Relaxed structures: Cd3O2Cl2

Films of Cd3O2Cl2 were cut with (001) or (010) faces. Each has the bulk's composition, and bare surfaces. The in-plane lattice was held at the bulk's, and all atoms relaxed.

Cd3O2Cl2 (P21/c), relaxed in HSE06 (VASP):
{"group": "P2_1/c", "cell": {"a": 6.482, "b": 6.758, "c": 6.705, "beta": 116.04}, "sites": [["Cd", "2a", 0, 0, 0], ["Cd", "4e", 0.4131, 0.6289, 0.2738], ["Cl", "4e", 0.192, 0.1341, 0.436], ["O", "4e", 0.3313, 0.6122, 0.5645]]}

Cd3O2Cl2 (P21/c), relaxed in LDA (SIESTA):
{"group": "P2_1/c", "cell": {"a": 6.253, "b": 6.656, "c": 6.529, "beta": 115.14}, "sites": [["Cd", "2a", 0, 0, 0], ["Cd", "4e", 0.4085, 0.6215, 0.2618], ["Cl", "4e", 0.1921, 0.1397, 0.4312], ["O", "4e", 0.334, 0.6147, 0.562]]}

The (001) surface of Cd3O2Cl2 (P21/c), 8.9 Å film, relaxed in HSE06 (VASP):
21
Lattice="6.4824 0 0 0 6.758 0 0 0 21.7509" pbc="T T F"
Cl 1.147 0.302 6.486
O 3.186 3.149 7.249
Cd 2.14 4.967 7.157
Cd 5.084 3.467 7.93
O 0.569 3.93 8.402
Cl 4.372 6.167 8.362
Cd 1.86 2.008 8.498
Cd 0.327 5.459 9.956
O 1.57 0.618 10.112
Cl 4.823 2.393 10.423
Cd 3.567 0 10.875
Cl 2.311 4.365 11.328
O 5.564 6.14 11.639
Cd 0.326 1.299 11.794
O 0.083 2.828 13.349
Cd 5.275 4.75 13.253
Cl 2.763 0.591 13.389
Cd 2.051 3.291 13.821
O 3.948 3.609 14.501
Cd 4.995 1.791 14.594
Cl 5.987 6.456 15.265

The (001) surface of Cd3O2Cl2 (P21/c), 8.9 Å film, relaxed in LDA (SIESTA):
21
Lattice="6.2533 0 0 0 6.6562 0 0 0 21.7509" pbc="T T F"
Cl 0.99 0.316 6.688
O 3.084 3.092 7.222
Cd 2.111 4.95 7.316
Cd 4.934 3.374 7.959
Cl 4.265 6.134 8.379
O 0.597 3.831 8.487
Cd 1.857 1.964 8.553
Cd 0.28 5.345 9.983
O 1.511 0.57 10.111
Cl 4.627 2.397 10.442
Cd 3.441 0 10.875
Cl 2.256 4.259 11.309
O 5.371 6.086 11.64
Cd 0.349 1.312 11.768
Cd 5.026 4.692 13.198
O 0.032 2.825 13.264
Cl 2.617 0.522 13.372
Cd 1.949 3.282 13.792
Cd 4.772 1.706 14.435
O 3.798 3.564 14.528
Cl 5.893 6.34 15.063

The (010) surface of Cd3O2Cl2 (P21/c), 10.1 Å film, relaxed in HSE06 (VASP):
21
Lattice="6.7054 -0.0155 0 -2.8324 5.8309 0 0 0 21.564" pbc="T T F"
Cl 5.243 1.854 6.116
Cd 3.346 3.372 6.776
O 1.309 3.919 6.771
Cd 0.768 5.799 7.455
Cl -1.966 5.085 8.148
Cd 0.638 2.389 8.169
O 2.846 1.775 8.269
Cl 1.576 4.72 9.94
O -0.519 1.96 9.972
Cd 3.982 2.338 10.005
Cd 0 0 10.782
Cl 2.297 1.095 11.624
Cd -0.109 3.477 11.559
O 4.392 3.855 11.592
O 1.027 4.041 13.295
Cl 5.839 0.73 13.416
Cd 3.235 3.427 13.395
Cd 3.105 0.016 14.109
O 2.564 1.896 14.793
Cd 0.527 2.443 14.788
Cl -1.37 3.962 15.448

The (010) surface of Cd3O2Cl2 (P21/c), 10.1 Å film, relaxed in PBEsol (VASP):
21
Lattice="6.6231 0 0 -2.7843 5.7668 0 0 0 21.564" pbc="T T F"
Cl 5.236 1.835 6.223
O 1.291 3.883 6.719
Cd 3.331 3.365 6.852
Cd 0.785 5.738 7.495
Cd 0.58 2.371 8.136
Cl -1.89 5.01 8.207
O 2.772 1.757 8.295
Cl 1.582 4.655 9.916
O -0.526 1.939 9.963
Cd 3.904 2.339 10.02
Cd 0 0 10.782
Cd -0.065 3.428 11.544
Cl 2.257 1.112 11.648
O 4.365 3.827 11.601
O 1.066 4.009 13.269
Cl 5.729 0.756 13.357
Cd 3.259 3.396 13.428
Cd 3.053 0.029 14.069
Cd 0.507 2.402 14.712
O 2.548 1.884 14.845
Cl -1.397 3.932 15.341

The (010) surface of Cd3O2Cl2 (P21/c), 10.1 Å film, relaxed in r2SCAN (VASP):
21
Lattice="6.6995 0.0047 0 -2.8124 5.7882 0 0 0 21.564" pbc="T T F"
Cl 5.305 1.833 6.191
O 1.324 3.896 6.723
Cd 3.365 3.361 6.803
Cd 0.796 5.757 7.482
Cd 0.616 2.376 8.142
Cl -1.902 4.994 8.202
O 2.823 1.767 8.28
Cl 1.601 4.672 9.93
O -0.525 1.945 9.957
Cd 3.973 2.359 10.003
Cd 0 0 10.782
Cl 2.286 1.12 11.634
Cd -0.085 3.434 11.561
O 4.412 3.848 11.607
O 1.064 4.026 13.284
Cl 5.789 0.799 13.362
Cd 3.271 3.417 13.422
Cd 3.091 0.036 14.082
O 2.564 1.897 14.841
Cd 0.522 2.432 14.761
Cl -1.417 3.96 15.373

The (010) surface of Cd3O2Cl2 (P21/c), 10.1 Å film, relaxed in LDA (SIESTA):
21
Lattice="6.5296 0.0509 0 -2.7008 5.64 0 0 0 21.564" pbc="T T F"
Cl 5.202 1.809 6.304
O 1.274 3.802 6.717
Cd 3.302 3.353 6.923
Cd 0.827 5.64 7.509
Cd 0.566 2.329 8.158
O 2.729 1.749 8.327
Cl -1.783 4.878 8.276
Cl 1.609 4.562 9.898
O -0.51 1.907 9.971
Cd 3.853 2.323 10.03
Cd 0 0 10.782
Cd -0.024 3.368 11.534
O 4.339 3.784 11.593
Cl 2.22 1.129 11.666
O 1.1 3.942 13.237
Cl 5.612 0.813 13.288
Cd 3.262 3.362 13.406
Cd 3.002 0.051 14.055
Cd 0.527 2.338 14.641
O 2.555 1.888 14.847
Cl -1.373 3.882 15.26
